Relaxed structures: AgNCO

The amount of Cd in AgNCO was varied, by putting it in place of one Ag atom in cells of 48 and 24 atoms. In each cell the atoms and the lattice relaxed.

AgNCO (R-3), relaxed in r2SCAN+rVV10:
{"group": "R-3", "cell": {"a": 15.291, "c": 5.647}, "sites": [["Ag", "18f", 0.0596, 0.2032, 0.0046], ["C", "18f", 0.0492, 0.8364, 0.2723], ["N", "18f", 0.0541, 0.8092, 0.4638], ["O", "18f", 0.054, 0.6068, 0.3309]]}

AgNCO (R-3), relaxed in B3LYP:
{"group": "R-3", "cell": {"a": 16.412, "c": 5.82}, "sites": [["Ag", "18f", 0.0562, 0.2025, 0.0073], ["C", "18f", 0.0521, 0.838, 0.253], ["N", "18f", 0.0588, 0.8139, 0.4375], ["O", "18f", 0.0559, 0.6007, 0.2972]]}

Cd substituting for Ag in AgNCO (R-3), 8.33% Cd, spin-polarized, relaxed in HSE06:
48
Lattice="0.1456 9.1736 3.6551 8.1369 -4.5855 3.9556 8.2927 4.8438 -3.9737" pbc="T T T"
N 7.306 8.158 -1.592
N 11.942 4.176 -1.482
N 5.729 2.192 -1.329
N 10.812 7.562 -0.984
N 4.869 5.51 -0.745
N 9.25 1.599 -0.579
O 7.083 8.623 -0.493
O 12.493 4.197 -0.39
Ag 2.957 0.785 -0.153
O 5.395 1.829 -0.217
Ag 7.687 11.209 -0.178
Ag 14.406 2.14 -0.126
C 10.353 7.375 0.073
C 5.297 5.42 0.34
C 9.115 2.008 0.51
N 3.699 8.307 0.763
C 15.653 3.121 1.305
C 6.191 11.716 1.258
C 3.12 -0.677 1.452
Cd 11.297 5.478 1.508
O 13.443 6.522 1.519
O 7.124 -0.664 1.749
Ag 6.27 6.734 1.737
Ag 9.033 7.607 1.669
O 4.413 8.496 1.756
Ag 7.474 1.932 1.935
O 2.997 2.914 1.882
Ag 5.402 3.927 1.882
O 9.534 10.347 1.947
O 12.558 1.025 2.087
Ag 10.187 2.882 2.096
C 13.458 10.052 2.19
C 10.345 -2.404 2.293
C 0.966 6.219 2.335
C 7.558 7.668 3.191
C 5.957 2.44 3.37
O 11.229 7.271 3.73
Ag 13.658 8.557 3.735
Ag 8.924 -1.873 3.804
C 11.15 3.515 3.807
Ag 2.202 7.192 3.784
O 4.243 5.434 3.977
O 9.196 0.752 4.08
N 7.419 8.081 4.275
N 5.563 2.068 4.402
N 10.846 7.012 4.862
N 4.714 5.32 5.091
N 9.148 1.196 5.206

Cd substituting for Ag in AgNCO (R-3), 8.33% Cd, spin-polarized, relaxed in r2SCAN:
48
Lattice="0.1501 8.8959 3.6767 7.7743 -4.379 3.8336 7.9844 4.6752 -3.9197" pbc="T T T"
N 11.499 4.041 -1.394
N 6.948 7.892 -1.448
N 5.526 2.09 -1.218
N 10.403 7.4 -1.048
N 4.626 5.349 -0.812
N 8.946 1.497 -0.668
O 12.064 4.06 -0.297
O 6.69 8.357 -0.341
Ag 13.785 2.114 -0.176
Ag 2.813 0.78 -0.122
O 5.207 1.714 -0.093
Ag 7.382 10.81 -0.127
C 9.972 7.225 0.029
C 5.099 5.265 0.262
C 8.784 1.898 0.427
N 3.58 8.115 0.846
C 14.968 3.068 1.325
C 5.97 11.344 1.379
C 2.972 -0.646 1.484
Cd 10.811 5.327 1.538
O 12.981 6.302 1.624
O 2.875 2.913 1.742
Ag 6.089 6.529 1.685
Ag 8.751 7.417 1.699
O 6.724 -0.644 1.773
O 4.3 8.304 1.841
O 11.901 1.068 1.904
Ag 7.177 1.854 1.883
Ag 5.224 3.847 1.859
O 9.263 9.966 1.868
Ag 9.806 2.788 2.035
C 12.91 9.77 2.093
C 9.888 -2.228 2.176
C 0.918 6.004 2.289
C 7.285 7.434 3.226
C 5.746 2.405 3.385
O 10.775 7.19 3.617
Ag 8.502 -1.735 3.728
Ag 13.093 8.339 3.684
C 10.652 3.521 3.769
O 4.049 5.321 3.786
Ag 2.094 6.987 3.777
O 8.855 0.757 3.889
N 7.087 7.834 4.313
N 5.385 2.029 4.436
N 10.39 6.921 4.761
N 4.501 5.204 4.921
N 8.769 1.194 5.031

Cd substituting for Ag in AgNCO (R-3), 8.33% Cd, spin-polarized, relaxed in r2SCAN+rVV10:
48
Lattice="0.1906 8.7854 3.7129 7.5619 -4.2533 3.7945 7.8143 4.6249 -3.8803" pbc="T T T"
N 6.741 7.807 -1.369
N 11.209 4.047 -1.315
N 5.435 2.043 -1.162
N 4.533 5.268 -0.817
N 8.803 1.494 -0.685
O 6.459 8.267 -0.264
Ag 13.426 2.14 -0.15
O 11.766 4.066 -0.211
Ag 2.746 0.812 -0.1
Ag 7.285 10.626 -0.062
O 5.116 1.662 -0.035
C 9.728 7.229 0.028
C 5.01 5.195 0.255
C 8.615 1.887 0.408
N 3.523 8.064 0.885
C 14.572 3.116 1.368
C 2.87 -0.597 1.516
C 5.913 11.187 1.47
Cd 10.556 5.351 1.612
O 2.817 2.914 1.696
O 12.738 6.25 1.713
Ag 5.961 6.448 1.71
Ag 8.558 7.396 1.734
O 6.464 -0.618 1.788
O 11.59 1.107 1.859
Ag 7.03 1.806 1.884
Ag 5.128 3.798 1.869
O 4.231 8.247 1.891
O 9.183 9.854 1.887
Ag 9.597 2.806 2.024
C 9.616 -2.091 2.141
C 12.668 9.689 2.103
C 0.964 5.924 2.286
N 2.352 2.751 2.831
C 7.114 7.368 3.277
C 5.647 2.387 3.418
O 10.534 7.23 3.616
Ag 8.249 -1.609 3.711
O 4.012 5.302 3.742
Ag 12.827 8.276 3.708
O 8.734 0.812 3.845
C 10.396 3.595 3.76
Ag 2.094 6.936 3.793
N 6.891 7.756 4.364
N 5.302 2.021 4.478
N 10.152 6.956 4.763
N 4.45 5.177 4.885
N 8.624 1.244 4.99
